Crystal record: KAgTlAlS4 (I-4)

This crystal was built from Ag2TlAlS4 (I-4) by replacing 50% of the Ag by Cu in an ordered pattern, then replacing Cu by K.

How was it computed?
The geometry is from HSE06 (VASP, 520 eV cutoff) under symmetry constraints. Values from r2SCAN (VASP) and the machine-learned potential PET-OMat-S follow a separate relaxation.

Computing times, on virtual CPUs of a shared Intel Xeon server
Method | k-points | One run
HSE06 (VASP) | 3×3×3 | 5.1 min on 4 CPUs
r2SCAN (VASP) | 6×6×6 | 4.2 min on 4 CPUs
mBJ (VASP) | 6×6×6 | 6.2 min on 1 CPU
LMBJ (VASP) | 6×6×6 | 7.4 min on 1 CPU
HSEsol (VASP) | 3×3×3 | 2.1 min on 6 CPUs
PET-OMat-S | n/a | under 1 s on 1 CPU
One run is the wall time to compute the 8-atom cell from scratch, at fixed geometry with those k-points, plus any analysis of its bands, orbitals and charges, which differs between methods. Semilocal runs correct the energies, forces and stresses of HSE06 (VASP) for a coarse k-mesh, and a single run's time leaves them out.

Spin-orbit coupling is left out of the properties listed below, though the crystal holds Tl. The formation energy's elemental references include the S8 molecule. The HSE06 k-mesh is coarse, which can put its gap about 0.05 eV off.

Where are the atoms?
The crystal is tetragonal, I-4 (No. 82), with a = 6.274 Å, c = 10.711 Å. Its sites are Al 2c (0, 1/2, 1/4); S 8g (0.255, 0.308, 0.3502); K 2b (0, 0, 1/2); Ag 2d (1/2, 0, 1/4); Tl 2a (0, 0, 0).

What is known of its stability?
At 0 K, PET-OMat-S finds no imaginary vibration in a supercell of 64 atoms.

What does the calculation predict?
Property | Method and value
Band gap (eV) | HSE06 gives 2.24, r2SCAN gives 1.50
Formation energy (eV/atom) | HSE06 gives −0.720, r2SCAN gives −0.770, PET-OMat-S gives −0.640
Volume per atom (Å³) | HSE06 gives 26.35, r2SCAN gives 26.12, PET-OMat-S gives 26.97
Bulk modulus (GPa) | PET-OMat-S gives 39
Harmonic-mean electron mass (m_e) | HSE06 gives 0.298, r2SCAN gives 0.304

In HSE06 the gap is indirect; the conduction edge is mainly S s, S p and Tl s. LMBJ in the program VASP disagrees on the harmonic-mean electron mass, giving 0.579 m_e. mBJ in the program VASP disagrees on the harmonic-mean electron mass, giving 0.561 m_e.